Relaxed structures from a DFT study of interstitial Mn in Al2O3 (R-3c)

They can include metastable forms and reference structures, such as a clean host or a free molecule. Learned potentials proposed many of the starting structures, and made any amorphous part.

A periodic cell (Al76MnO114, charge +4, atomic moments summing to 2.9 μB), relaxed in r2SCAN:
191
Lattice="7.1392 9.6176 4.3319 11.8987 -1.3739 -4.3319 -4.7595 10.9915 -4.3319" pbc="T T T"
O 7.875 8.123 -7.576
O 5.497 9.766 -7.577
O 8.069 10.977 -7.574
Al 7.154 9.607 -6.726
Al 7.124 6.881 -6.27
Al 9.526 10.994 -6.254
Al 4.729 10.919 -6.188
O 8.763 4.072 -5.398
O 6.21 5.51 -5.422
O 10.933 5.479 -5.403
O 8.782 6.721 -5.418
O 4.032 6.751 -5.409
O 11.159 8.349 -5.418
O 1.649 8.352 -5.416
O 6.404 8.364 -5.42
O 3.823 9.587 -5.407
O 8.587 9.622 -5.418
O 1.661 10.879 -5.431
O 6.398 10.912 -5.438
O 11.165 10.877 -5.422
O 8.786 12.486 -5.431
O 10.98 13.74 -5.416
O 8.824 15.004 -5.406
O 4.047 12.433 -5.346
O 6.247 13.775 -5.346
Al 7.019 4.158 -4.585
Al 11.99 4.208 -4.585
Al 4.758 8.226 -4.559
Al 0.005 8.255 -4.584
Al 9.516 8.276 -4.579
Al 11.886 12.363 -4.583
Al 9.535 16.495 -4.559
Al 2.356 12.346 -4.547
Al 7.168 12.354 -4.547
Mn 9.518 2.748 -4.332
Al 12.019 1.338 -4.079
Al 4.73 5.509 -4.085
Al 9.49 5.618 -4.079
Al -2.378 9.635 -4.105
Al 2.375 9.606 -4.08
Al 7.136 9.607 -4.084
Al 11.883 9.61 -4.105
Al 9.532 13.741 -4.08
Al 11.902 17.829 -4.085
Al 4.759 13.74 -3.877
O 8.105 0.017 -3.261
O 10.275 1.423 -3.266
O 7.993 2.755 -3.266
O 12.591 2.889 -3.261
O 10.288 4.065 -3.266
O 7.861 5.338 -3.261
O 8.063 8.226 -3.266
O -1.443 8.274 -3.257
O 5.487 9.498 -3.257
O 10.242 9.501 -3.255
O -1.652 11.11 -3.255
O 7.869 11.094 -3.256
O 12.594 11.1 -3.257
O 0.914 12.369 -3.256
O -1.667 13.635 -3.265
O 8.069 16.489 -3.257
O 5.71 4.097 -3.245
O 3.099 5.378 -3.246
O 12.591 5.373 -3.245
O 0.719 6.982 -3.233
O 5.488 6.969 -3.246
O 10.257 6.995 -3.242
O 3.302 8.238 -3.241
O 12.826 8.254 -3.244
O 0.73 9.509 -3.248
O 3.098 11.096 -3.248
O 5.692 12.35 -3.218
O 10.438 12.365 -3.248
O 3.09 13.626 -3.218
O 7.88 13.622 -3.248
O 12.632 13.619 -3.233
O 5.496 15.242 -3.217
O 10.253 15.227 -3.241
O 15.02 15.193 -3.226
O 12.831 16.482 -3.246
O 10.259 17.755 -3.246
Al -2.349 6.943 -2.476
Al 14.2 10.982 -2.476
Al 4.743 2.741 -2.394
Al 14.3 2.748 -2.398
Al 2.381 6.877 -2.41
Al 7.128 6.888 -2.399
Al 11.901 6.888 -2.394
Al -0.007 10.992 -2.415
Al 4.752 10.962 -2.412
Al 9.522 10.985 -2.414
Al 2.358 15.135 -2.412
Al 7.169 15.121 -2.412
Al 11.892 15.111 -2.41
Al 9.509 19.217 -2.399
Al 9.519 2.747 -2
Al 4.758 -0.007 -1.922
Al 2.397 4.129 -1.938
Al 11.977 4.131 -1.856
Al 7.092 4.185 -1.856
Al 4.755 8.238 -1.917
Al 9.513 8.249 -1.922
Al 14.277 8.225 -1.938
Al 0.011 8.262 -1.933
Al 7.161 12.344 -1.92
Al 2.35 12.357 -1.92
Al 11.877 12.365 -1.933
Al -0.003 16.494 -1.917
Al 4.768 16.517 -1.92
Al 9.526 16.486 -1.917
O 4.04 1.492 -1.086
O 6.251 2.743 -1.107
O 1.429 2.774 -1.087
O 4.042 4.012 -1.088
O -0.854 4.114 -1.065
O 1.667 5.607 -1.09
O 6.392 5.635 -1.074
O 11.148 5.581 -1.106
O 15.935 5.612 -1.077
O 3.831 6.872 -1.077
O 8.591 6.861 -1.099
O 13.351 6.859 -1.088
O 1.637 8.121 -1.066
O 6.409 8.135 -1.084
O 11.171 8.121 -1.086
O 15.921 8.119 -1.09
O 4.023 9.724 -1.076
O 8.795 9.726 -1.09
O 13.586 9.741 -1.087
O 1.45 10.989 -1.075
O 6.218 10.979 -1.084
O 10.987 10.985 -1.086
O 15.889 11.048 -1.065
O 4.023 12.237 -1.115
O 8.796 12.248 -1.075
O 13.586 12.224 -1.071
O 11.187 13.844 -1.066
O 1.639 13.856 -1.084
O 6.429 13.853 -1.114
O 3.826 15.128 -1.114
O 8.605 15.109 -1.076
O 1.65 16.385 -1.076
O 6.421 16.383 -1.084
O 4.033 17.981 -1.075
O 6.217 19.241 -1.091
O 8.744 4.018 -1.014
Al 4.759 13.739 -0.455
Al 16.687 9.495 -0.252
Al 7.147 9.608 -0.251
Al 2.409 1.361 -0.247
Al 4.745 5.506 -0.227
Al 9.515 5.526 -0.215
Al 2.369 9.616 -0.248
Al 11.872 9.599 -0.247
Al 9.526 13.731 -0.248
Al 2.383 17.872 -0.248
Al 4.753 2.756 0.248
Al 2.406 6.889 0.247
Al 11.909 6.871 0.248
Al 4.764 10.961 0.215
Al 9.533 10.982 0.227
Al 2.351 15.125 0.215
Al 7.163 15.132 0.215
Al 7.132 6.88 0.251
Al 14.187 10.905 0.252
O 5.534 12.47 1.014
O 3.272 13.703 1.014
O 5.472 15.046 1.014
O 5.482 4.239 1.075
O 3.292 5.503 1.086
O 8.06 5.509 1.084
O 5.484 6.761 1.091
O 10.255 6.763 1.076
O 3.108 8.366 1.086
O 7.87 8.352 1.084
O 12.642 8.366 1.066
O 5.688 9.626 1.1
O 10.448 9.615 1.077
O 3.13 10.906 1.107
O 7.887 10.852 1.075
O 12.611 10.881 1.09
O 10.236 12.476 1.088
O 8.028 13.745 1.107
Al 4.765 8.239 1.922
Al 9.523 8.25 1.917
Al 7.186 12.303 1.856
Al 4.759 13.74 2.001
Al 7.15 9.6 2.399
O 8.791 9.519 3.246
O 6.215 8.262 3.265
O 6.418 11.15 3.261

A periodic cell (Al32MnO48, charge +4, net moment 3 μB), relaxed in HSE06:
81
Lattice="-4.7595 -8.2436 0 -9.5189 0 0 -4.7595 -2.7479 -8.6638" pbc="T T T"
Al -9.511 -8.267 -8.438
Al -11.921 -4.119 -8.438
Al -7.123 -4.106 -8.438
Al -14.278 -8.244 -8.226
O -8.74 -6.759 -7.666
O -11.003 -5.541 -7.666
O -8.814 -4.19 -7.665
O -8.587 -9.616 -7.579
O -13.55 -4.244 -7.579
O -6.418 -2.63 -7.579
O -13.321 -9.601 -7.539
O -15.93 -8.394 -7.538
O -11.136 -8.33 -7.543
O -13.583 -6.738 -7.538
O -6.254 -5.482 -7.544
O -11.164 -2.677 -7.544
Al -11.947 -6.869 -6.782
Al -7.117 -6.914 -6.781
Al -9.492 -2.708 -6.782
Al -4.759 -2.75 -6.767
Al -9.519 -5.496 -6.669
Al -16.669 -9.626 -6.252
Al -11.886 -9.625 -6.252
Al -14.279 -5.484 -6.252
O -15.007 -9.767 -5.412
O -10.259 -9.758 -5.412
O -12.598 -8.118 -5.412
O -7.869 -8.092 -5.394
O -15.23 -6.853 -5.412
O -10.291 -6.799 -5.396
O -12.59 -5.63 -5.395
O -8.005 -5.517 -5.397
O -10.26 -4.18 -5.397
O -5.46 -4.01 -5.411
O -8.097 -2.771 -5.394
O -12.837 -2.726 -5.412
Al -9.502 -8.356 -4.592
Al -14.278 -8.245 -4.578
Al -12.002 -4.083 -4.592
Al -7.052 -4.054 -4.592
Mn -9.519 -5.497 -4.332
Al -11.985 -6.941 -4.071
Al -7.035 -6.912 -4.071
Al -4.759 -2.75 -4.085
Al -9.535 -2.639 -4.071
O -6.2 -8.269 -3.251
O -10.94 -8.224 -3.269
O -13.578 -6.985 -3.252
O -8.777 -6.815 -3.266
O -11.032 -5.478 -3.266
O -6.447 -5.364 -3.268
O -8.747 -4.196 -3.267
O -3.807 -4.142 -3.251
O -11.168 -2.902 -3.269
O -6.44 -2.876 -3.251
O -8.778 -1.236 -3.251
O -4.03 -1.228 -3.251
Al -4.758 -5.511 -2.411
Al -7.151 -1.37 -2.411
Al -2.368 -1.369 -2.411
Al -9.518 -5.498 -1.994
Al -9.545 -8.286 -1.881
Al -14.278 -8.245 -1.896
Al -11.92 -4.081 -1.882
Al -7.09 -4.126 -1.881
O -12.619 -8.365 -1.085
O -7.873 -8.318 -1.119
O -5.487 -6.751 -1.084
O -12.783 -5.513 -1.119
O -5.455 -4.257 -1.125
O -7.901 -2.664 -1.12
O -3.107 -2.6 -1.125
O -10.45 -1.379 -1.084
O -5.716 -1.394 -1.125
O -10.223 -6.805 -0.998
O -8.034 -5.454 -0.997
O -10.297 -4.236 -0.997
Al -4.759 -2.75 -0.437
Al -11.914 -6.889 -0.225
Al -7.116 -6.876 -0.225
Al -9.526 -2.727 -0.225

A periodic cell (Al32MnO48, charge +3, net moment 2 μB), relaxed in HSE06:
81
Lattice="-4.7595 -8.2436 0 -9.5189 0 0 -4.7595 -2.7479 -8.6638" pbc="T T T"
Al -9.515 -8.263 -8.436
Al -11.915 -4.118 -8.436
Al -7.125 -4.111 -8.436
Al -14.278 -8.245 -8.261
O -8.59 -9.616 -7.58
O -11.147 -8.338 -7.554
O -8.753 -6.757 -7.649
O -10.994 -5.53 -7.649
O -6.243 -5.487 -7.554
O -13.549 -4.241 -7.58
O -8.809 -4.203 -7.648
O -11.166 -2.664 -7.554
O -6.416 -2.632 -7.58
O -13.332 -9.608 -7.547
O -15.931 -8.382 -7.547
O -13.571 -6.743 -7.547
Al -11.932 -6.87 -6.766
Al -7.124 -6.901 -6.766
Al -9.5 -2.722 -6.766
Al -4.759 -2.75 -6.76
Al -9.52 -5.497 -6.604
Al -16.667 -9.623 -6.253
Al -11.89 -9.625 -6.253
Al -14.278 -5.487 -6.253
O -15.007 -9.755 -5.412
O -10.256 -9.753 -5.413
O -12.608 -8.124 -5.412
O -7.868 -8.106 -5.404
O -15.22 -6.859 -5.412
O -10.343 -6.832 -5.4
O -12.602 -5.625 -5.404
O -7.948 -5.547 -5.398
O -10.263 -4.117 -5.4
O -5.465 -4.01 -5.412
O -8.086 -2.764 -5.404
O -12.834 -2.731 -5.413
Al -9.505 -8.336 -4.585
Al -14.279 -8.245 -4.576
Al -11.984 -4.091 -4.585
Al -7.068 -4.066 -4.584
Mn -9.518 -5.497 -4.332
Al -11.969 -6.928 -4.079
Al -7.053 -6.903 -4.078
Al -9.532 -2.659 -4.078
Al -4.759 -2.749 -4.087
O -6.203 -8.264 -3.25
O -10.951 -8.231 -3.26
O -13.572 -6.984 -3.251
O -8.774 -6.878 -3.264
O -11.088 -5.448 -3.264
O -6.435 -5.37 -3.259
O -8.694 -4.162 -3.264
O -3.817 -4.135 -3.251
O -11.169 -2.889 -3.26
O -6.429 -2.871 -3.251
O -8.781 -1.241 -3.25
O -4.03 -1.239 -3.251
Al -4.759 -5.508 -2.41
Al -7.147 -1.37 -2.41
Al -2.37 -1.371 -2.41
Al -9.518 -5.498 -2.059
Al -9.537 -8.273 -1.897
Al -14.278 -8.245 -1.903
Al -11.913 -4.094 -1.897
Al -7.105 -4.125 -1.897
O -12.621 -8.362 -1.083
O -7.871 -8.331 -1.109
O -5.488 -6.754 -1.083
O -12.794 -5.508 -1.109
O -5.466 -4.252 -1.116
O -7.891 -2.656 -1.109
O -3.106 -2.612 -1.116
O -10.447 -1.379 -1.083
O -5.705 -1.386 -1.116
O -10.228 -6.792 -1.015
O -8.043 -5.465 -1.014
O -10.284 -4.238 -1.014
Al -4.759 -2.75 -0.402
Al -11.912 -6.883 -0.227
Al -7.122 -6.877 -0.227
Al -9.523 -2.732 -0.227

A periodic cell (Al32MnO48, charge +2, net moment 1 μB), relaxed in HSE06:
81
Lattice="-4.7595 -8.2436 0 -9.5189 0 0 -4.7595 -2.7479 -8.6638" pbc="T T T"
Al -9.52 -8.261 -8.436
Al -11.911 -4.114 -8.436
Al -7.127 -4.116 -8.435
Al -14.279 -8.246 -8.276
O -8.593 -9.615 -7.579
O -11.158 -8.35 -7.565
O -8.762 -6.758 -7.646
O -10.99 -5.524 -7.647
O -6.229 -5.49 -7.565
O -13.547 -4.238 -7.578
O -8.807 -4.212 -7.643
O -11.17 -2.65 -7.566
O -6.415 -2.637 -7.578
O -13.34 -9.619 -7.55
O -15.937 -8.369 -7.549
O -13.558 -6.745 -7.55
Al -4.759 -2.749 -6.753
Al -11.913 -6.875 -6.748
Al -7.131 -6.882 -6.748
Al -9.513 -2.736 -6.748
Al -9.523 -5.502 -6.569
Al -16.665 -9.622 -6.249
Al -11.893 -9.627 -6.249
Al -14.277 -5.49 -6.25
O -10.253 -9.751 -5.413
O -15.007 -9.742 -5.411
O -12.62 -8.131 -5.412
O -7.869 -8.114 -5.409
O -15.211 -6.866 -5.41
O -10.393 -6.872 -5.424
O -12.609 -5.618 -5.409
O -7.898 -5.566 -5.419
O -10.267 -4.057 -5.423
O -5.468 -4.009 -5.413
O -8.077 -2.762 -5.406
O -12.832 -2.736 -5.413
Al -9.509 -8.311 -4.585
Al -14.279 -8.247 -4.575
Al -11.959 -4.099 -4.582
Al -7.082 -4.082 -4.578
Mn -9.519 -5.497 -4.332
Al -11.955 -6.913 -4.085
Al -7.078 -6.895 -4.081
Al -9.528 -2.684 -4.078
Al -4.758 -2.748 -4.088
O -6.205 -8.258 -3.25
O -10.96 -8.232 -3.256
O -13.569 -6.985 -3.251
O -6.428 -5.376 -3.254
O -3.826 -4.129 -3.253
O -11.169 -2.881 -3.254
O -6.417 -2.863 -3.251
O -4.03 -1.252 -3.252
O -8.77 -6.937 -3.24
O -11.14 -5.429 -3.244
O -8.644 -4.123 -3.24
O -8.784 -1.244 -3.25
Al -4.76 -5.505 -2.413
Al -7.144 -1.368 -2.414
Al -2.372 -1.373 -2.413
Al -9.515 -5.493 -2.095
Al -9.524 -8.259 -1.915
Al -14.278 -8.246 -1.91
Al -11.906 -4.113 -1.915
Al -7.125 -4.12 -1.915
O -12.622 -8.357 -1.085
O -7.867 -8.344 -1.097
O -5.491 -6.757 -1.085
O -12.808 -5.505 -1.098
O -5.479 -4.249 -1.113
O -7.88 -2.644 -1.098
O -3.1 -2.626 -1.114
O -10.444 -1.38 -1.084
O -5.697 -1.376 -1.113
O -10.23 -6.783 -1.02
O -8.048 -5.47 -1.016
O -10.275 -4.237 -1.017
Al -4.759 -2.749 -0.387
Al -11.91 -6.878 -0.228
Al -7.126 -6.881 -0.227
Al -9.517 -2.733 -0.227

A periodic cell (Al32MnO48, charge +1), relaxed in HSE06:
81
Lattice="-4.7595 -8.2436 0 -9.5189 0 0 -4.7595 -2.7479 -8.6638" pbc="T T T"
Al -9.522 -8.258 -8.432
Al -11.907 -4.113 -8.433
Al -7.126 -4.12 -8.432
Al -14.278 -8.245 -8.307
O -13.347 -9.622 -7.56
O -8.597 -9.616 -7.58
O -15.936 -8.363 -7.56
O -11.166 -8.356 -7.576
O -8.77 -6.757 -7.629
O -13.551 -6.749 -7.561
O -10.987 -5.516 -7.63
O -6.218 -5.494 -7.576
O -13.546 -4.235 -7.579
O -8.801 -4.218 -7.628
O -11.172 -2.638 -7.576
O -6.412 -2.639 -7.578
Al -11.907 -6.879 -6.736
Al -7.129 -6.875 -6.736
Al -9.521 -2.74 -6.736
Al -4.758 -2.749 -6.743
Al -9.522 -5.499 -6.515
Al -16.665 -9.621 -6.248
Al -11.894 -9.624 -6.249
Al -14.277 -5.491 -6.248
O -15.007 -9.725 -5.414
O -10.251 -9.746 -5.412
O -12.632 -8.139 -5.414
O -7.867 -8.124 -5.417
O -15.193 -6.874 -5.413
O -10.44 -6.914 -5.434
O -12.618 -5.616 -5.416
O -7.828 -5.59 -5.431
O -10.285 -3.992 -5.434
O -5.475 -4.008 -5.412
O -8.071 -2.755 -5.416
O -12.83 -2.742 -5.412
Al -9.508 -8.287 -4.577
Al -14.278 -8.246 -4.572
Al -11.938 -4.111 -4.576
Al -7.108 -4.096 -4.576
Mn -9.519 -5.498 -4.33
Al -11.929 -6.899 -4.087
Al -7.099 -6.883 -4.087
Al -9.528 -2.708 -4.086
Al -4.759 -2.749 -4.09
O -6.207 -8.254 -3.251
O -13.561 -6.986 -3.251
O -3.844 -4.121 -3.25
O -8.786 -1.249 -3.251
O -10.966 -8.239 -3.248
O -8.752 -7.006 -3.23
O -11.209 -5.405 -3.232
O -6.419 -5.378 -3.246
O -8.595 -4.079 -3.23
O -11.169 -2.87 -3.246
O -6.404 -2.855 -3.249
O -4.029 -1.27 -3.249
Al -4.76 -5.504 -2.415
Al -7.143 -1.37 -2.415
Al -2.373 -1.373 -2.415
Al -9.518 -5.496 -2.147
Al -9.516 -8.256 -1.927
Al -14.279 -8.244 -1.921
Al -11.909 -4.12 -1.927
Al -7.131 -4.115 -1.926
O -12.626 -8.357 -1.085
O -7.865 -8.356 -1.086
O -5.492 -6.759 -1.084
O -12.82 -5.5 -1.087
O -5.486 -4.246 -1.103
O -7.871 -2.637 -1.087
O -3.101 -2.632 -1.103
O -10.44 -1.378 -1.084
O -5.691 -1.373 -1.103
O -10.237 -6.777 -1.035
O -8.051 -5.479 -1.034
O -10.268 -4.237 -1.034
Al -4.759 -2.749 -0.355
Al -11.911 -6.875 -0.231
Al -7.13 -6.881 -0.23
Al -9.516 -2.737 -0.23

A periodic cell (Al32MnO48, charge -2, net moment 3 μB), relaxed in HSE06:
81
Lattice="-4.7595 -8.2436 0 -9.5189 0 0 -4.7595 -2.7479 -8.6638" pbc="T T T"
Al -9.544 -8.252 -8.406
Al -11.889 -4.117 -8.421
Al -14.276 -8.213 -8.3
Al -7.152 -4.237 -8.246
O -9.076 -4.021 -7.854
O -15.445 -5.65 -7.757
O -8.79 -6.77 -7.653
O -13.36 -9.595 -7.554
O -8.621 -9.606 -7.554
O -10.975 -5.512 -7.583
O -13.489 -4.21 -7.571
O -6.415 -2.659 -7.558
O -11.156 -8.382 -7.537
O -15.946 -8.349 -7.527
O -13.416 -6.799 -7.549
O -11.235 -2.602 -7.55
Al -11.827 -6.877 -6.682
Al -7.128 -6.794 -6.716
Al -4.75 -2.761 -6.723
Al -9.581 -2.669 -6.73
Al -9.366 -5.345 -6.568
O -7.536 -4.969 -6.602
Al -14.205 -5.527 -6.333
Al -16.694 -9.598 -6.218
Al -11.908 -9.596 -6.234
O -10.269 -9.763 -5.389
O -15.042 -9.691 -5.395
O -7.891 -8.172 -5.389
O -12.675 -8.149 -5.382
O -15.191 -6.837 -5.426
O -12.611 -5.607 -5.386
O -5.425 -4.042 -5.436
O -10.328 -3.911 -5.406
O -12.847 -2.74 -5.386
O -8.114 -2.668 -5.43
O -10.526 -6.982 -5.334
Al -7.207 -4.262 -5.023
Al -14.315 -8.227 -4.553
Al -9.511 -8.287 -4.531
Al -11.936 -4.104 -4.548
Mn -9.103 -5.482 -4.412
Al -11.912 -6.914 -4.065
Al -4.823 -2.793 -4.072
Al -7.131 -6.801 -4.015
Al -9.515 -2.746 -4.05
O -6.446 -2.888 -3.251
O -11.008 -8.279 -3.212
O -6.219 -8.242 -3.235
O -13.55 -6.993 -3.218
O -11.196 -5.411 -3.197
O -3.846 -4.133 -3.215
O -11.204 -2.859 -3.214
O -8.804 -1.252 -3.235
O -4.053 -1.326 -3.21
O -8.82 -7.108 -3.083
O -6.339 -5.478 -3.054
O -8.797 -4.012 -2.938
Al -4.732 -5.52 -2.35
Al -7.156 -1.415 -2.419
Al -2.383 -1.363 -2.351
Al -9.572 -5.541 -2.163
Al -7.151 -4.165 -2.028
Al -14.281 -8.253 -1.905
Al -9.535 -8.292 -1.872
Al -11.906 -4.122 -1.903
O -12.639 -8.354 -1.061
O -7.848 -8.378 -1.078
O -12.825 -5.512 -1.066
O -5.502 -4.247 -1.068
O -7.83 -2.641 -1.066
O -10.416 -1.393 -1.111
O -5.748 -1.404 -1.141
O -10.277 -6.814 -0.996
O -5.467 -6.801 -1.004
O -8.073 -5.525 -1.022
O -10.299 -4.315 -1.001
O -3.106 -2.654 -1.038
Al -4.81 -2.745 -0.35
Al -9.461 -2.768 -0.338
Al -11.927 -6.875 -0.187
Al -7.147 -6.916 -0.221

A periodic cell (Al32MnO48, net moment 1 μB), relaxed in HSE06:
81
Lattice="-4.7595 -8.2436 0 -9.5189 0 0 -4.7595 -2.7479 -8.6638" pbc="T T T"
Al -9.522 -8.259 -8.434
Al -11.904 -4.112 -8.426
Al -7.135 -4.124 -8.427
Al -14.279 -8.253 -8.344
O -13.358 -9.634 -7.576
O -8.6 -9.62 -7.581
O -15.933 -8.359 -7.573
O -11.184 -8.38 -7.611
O -13.558 -6.757 -7.577
O -8.772 -6.766 -7.612
O -10.988 -5.516 -7.615
O -6.212 -5.497 -7.584
O -13.547 -4.23 -7.574
O -8.801 -4.235 -7.601
O -11.17 -2.634 -7.582
O -6.414 -2.648 -7.58
Al -11.922 -6.904 -6.753
Al -7.121 -6.873 -6.73
Al -4.763 -2.752 -6.733
Al -9.523 -2.745 -6.721
Al -9.54 -5.537 -6.457
Al -16.663 -9.622 -6.251
Al -11.9 -9.628 -6.253
Al -14.279 -5.493 -6.247
O -10.534 -7.051 -5.517
O -10.249 -9.755 -5.42
O -15.016 -9.715 -5.413
O -12.676 -8.166 -5.429
O -7.866 -8.13 -5.427
O -15.182 -6.88 -5.418
O -12.627 -5.619 -5.43
O -7.759 -5.594 -5.432
O -5.477 -4.012 -5.408
O -10.298 -3.934 -5.43
O -8.065 -2.751 -5.415
O -12.826 -2.745 -5.414
Al -14.287 -8.25 -4.57
Al -9.518 -8.27 -4.592
Al -11.926 -4.125 -4.574
Al -7.12 -4.093 -4.548
Mn -9.519 -5.498 -4.331
Al -11.918 -6.902 -4.115
Al -7.111 -6.871 -4.09
Al -9.519 -2.725 -4.071
Al -4.75 -2.745 -4.094
O -13.56 -6.983 -3.255
O -4.021 -1.28 -3.251
O -6.211 -8.25 -3.249
O -10.973 -8.244 -3.249
O -8.738 -7.063 -3.233
O -11.28 -5.402 -3.231
O -6.41 -5.377 -3.234
O -3.856 -4.115 -3.246
O -11.171 -2.865 -3.236
O -6.36 -2.829 -3.234
O -8.788 -1.24 -3.243
O -8.502 -3.944 -3.147
Al -4.758 -5.503 -2.417
Al -7.137 -1.367 -2.41
Al -2.375 -1.373 -2.412
Al -9.497 -5.458 -2.205
Al -14.274 -8.243 -1.93
Al -9.514 -8.249 -1.942
Al -11.916 -4.122 -1.933
Al -7.114 -4.09 -1.911
O -7.867 -8.362 -1.081
O -12.623 -8.346 -1.083
O -10.236 -6.759 -1.062
O -5.49 -6.765 -1.09
O -12.825 -5.498 -1.079
O -10.265 -4.229 -1.052
O -5.48 -4.238 -1.086
O -7.853 -2.615 -1.053
O -3.104 -2.635 -1.09
O -10.437 -1.375 -1.083
O -5.679 -1.361 -1.088
O -8.049 -5.479 -1.049
Al -4.758 -2.742 -0.318
Al -11.902 -6.871 -0.236
Al -7.133 -6.883 -0.237
Al -9.515 -2.735 -0.229

A periodic cell (Al32MnO48, charge -1, net moment 2 μB), relaxed in HSE06:
81
Lattice="-4.7595 -8.2436 0 -9.5189 0 0 -4.7595 -2.7479 -8.6638" pbc="T T T"
Al -9.554 -8.252 -8.409
Al -7.164 -4.16 -8.382
Al -11.92 -4.118 -8.446
Al -14.301 -8.247 -8.333
O -8.946 -4.133 -7.777
O -6.123 -5.531 -7.673
O -13.368 -9.618 -7.559
O -8.618 -9.622 -7.578
O -11.19 -8.382 -7.565
O -13.526 -6.771 -7.562
O -8.827 -6.766 -7.648
O -11.029 -5.51 -7.612
O -13.534 -4.227 -7.585
O -6.437 -2.671 -7.551
O -11.209 -2.632 -7.567
O -15.951 -8.355 -7.535
Al -11.905 -6.893 -6.717
Al -7.169 -6.842 -6.709
Al -4.752 -2.754 -6.737
Al -9.552 -2.722 -6.733
Al -9.569 -5.447 -6.508
Al -14.257 -5.512 -6.291
Al -16.676 -9.608 -6.233
Al -11.906 -9.612 -6.241
O -7.755 -5.248 -6.086
O -10.254 -9.753 -5.408
O -15.027 -9.718 -5.399
O -7.902 -8.157 -5.446
O -12.663 -8.146 -5.411
O -15.186 -6.854 -5.404
O -10.507 -6.943 -5.43
O -12.625 -5.612 -5.403
O -10.278 -3.974 -5.438
O -5.409 -4.018 -5.432
O -12.821 -2.745 -5.401
O -8.091 -2.7 -5.411
Al -7.071 -4.129 -4.772
Al -14.281 -8.255 -4.566
Al -9.503 -8.251 -4.569
Al -11.904 -4.121 -4.564
Mn -8.75 -5.57 -4.47
Al -11.899 -6.893 -4.085
Al -9.515 -2.763 -4.058
Al -4.758 -2.755 -4.082
Al -6.976 -6.782 -3.946
O -11.016 -8.281 -3.251
O -6.439 -2.892 -3.291
O -6.202 -8.25 -3.226
O -13.533 -6.998 -3.225
O -11.191 -5.398 -3.215
O -3.816 -4.111 -3.228
O -11.188 -2.852 -3.24
O -8.804 -1.26 -3.243
O -4.04 -1.276 -3.24
O -8.912 -7.028 -3.111
O -6.239 -5.407 -3.057
O -8.781 -4.04 -2.983
Al -7.16 -1.411 -2.43
Al -2.388 -1.367 -2.39
Al -4.665 -5.502 -2.338
Al -9.593 -5.501 -2.21
Al -7.152 -4.168 -1.98
Al -14.276 -8.254 -1.905
Al -9.559 -8.255 -1.904
Al -11.898 -4.106 -1.919
O -12.637 -8.359 -1.071
O -7.867 -8.362 -1.09
O -12.812 -5.497 -1.063
O -5.501 -4.234 -1.056
O -7.864 -2.641 -1.077
O -3.113 -2.636 -1.09
O -10.445 -1.383 -1.093
O -5.729 -1.394 -1.137
O -10.286 -6.786 -0.999
O -5.47 -6.799 -1.013
O -8.083 -5.515 -1.029
O -10.313 -4.275 -0.99
Al -9.513 -2.756 -0.265
Al -4.785 -2.746 -0.343
Al -11.929 -6.877 -0.196
Al -7.152 -6.894 -0.225

A periodic cell (Al32MnO48, charge -3, net moment 2 μB), relaxed in HSE06:
81
Lattice="-4.7595 -8.2436 0 -9.5189 0 0 -4.7595 -2.7479 -8.6638" pbc="T T T"
Al -9.539 -8.264 -8.479
Al -7.111 -4.152 -8.444
Al -14.296 -8.28 -8.324
Al -11.852 -4.07 -8.304
O -8.763 -6.805 -7.672
O -10.923 -5.572 -7.653
O -6.363 -2.629 -7.668
O -13.352 -9.63 -7.604
O -8.605 -9.622 -7.597
O -11.156 -8.353 -7.594
O -13.532 -6.753 -7.621
O -6.187 -5.49 -7.59
O -8.767 -4.245 -7.626
O -11.148 -2.6 -7.587
O -15.934 -8.427 -7.531
O -13.526 -4.208 -7.53
Al -11.896 -6.856 -6.758
Al -7.103 -6.918 -6.799
Al -4.76 -2.746 -6.749
Al -9.485 -2.772 -6.613
Al -9.491 -5.542 -6.468
Al -11.853 -9.566 -6.332
Al -14.3 -5.492 -6.3
Al -16.635 -9.656 -6.243
O -10.447 -4.131 -5.717
O -7.755 -5.712 -5.61
O -7.927 -2.672 -5.648
O -10.232 -9.732 -5.452
O -7.856 -8.186 -5.465
O -15.146 -6.933 -5.462
O -10.43 -6.907 -5.458
O -12.651 -5.637 -5.45
O -15.009 -9.764 -5.424
O -12.619 -8.134 -5.448
O -5.519 -4.01 -5.429
O -12.838 -2.764 -5.423
Al -7.278 -4.044 -4.736
Al -14.269 -8.333 -4.585
Al -9.482 -8.284 -4.598
Al -11.877 -4.128 -4.6
Mn -9.239 -5.129 -4.207
Al -11.92 -6.9 -4.107
Al -7.105 -6.86 -4.131
Al -4.809 -2.791 -4.102
Al -9.443 -2.916 -3.598
O -6.199 -8.282 -3.28
O -10.976 -8.249 -3.272
O -8.723 -7.155 -3.344
O -13.552 -7.02 -3.27
O -6.293 -5.505 -3.259
O -11.337 -5.402 -3.257
O -3.891 -4.128 -3.26
O -4.049 -1.329 -3.284
O -11.278 -2.856 -3.219
O -6.433 -2.835 -3.241
O -8.741 -1.235 -3.224
Al -4.75 -5.531 -2.425
Al -2.412 -1.359 -2.434
Al -7.083 -1.362 -2.305
Al -7.262 -4.239 -2.164
Al -9.608 -5.268 -2.113
Al -9.488 -8.182 -1.992
O -8.988 -3.484 -2.006
Al -14.259 -8.254 -1.939
Al -12.004 -4.128 -1.931
O -7.844 -8.361 -1.13
O -12.619 -8.265 -1.09
O -10.24 -6.767 -1.085
O -5.499 -6.793 -1.091
O -12.881 -5.532 -1.103
O -5.516 -4.268 -1.144
O -3.14 -2.628 -1.101
O -10.433 -1.385 -1.096
O -5.569 -1.274 -1.107
O -8.07 -5.518 -0.997
O -7.604 -2.41 -0.875
O -10.588 -4.38 -0.806
Al -9.389 -2.786 -0.394
Al -4.817 -2.754 -0.372
Al -7.149 -6.899 -0.268
Al -11.893 -6.851 -0.243
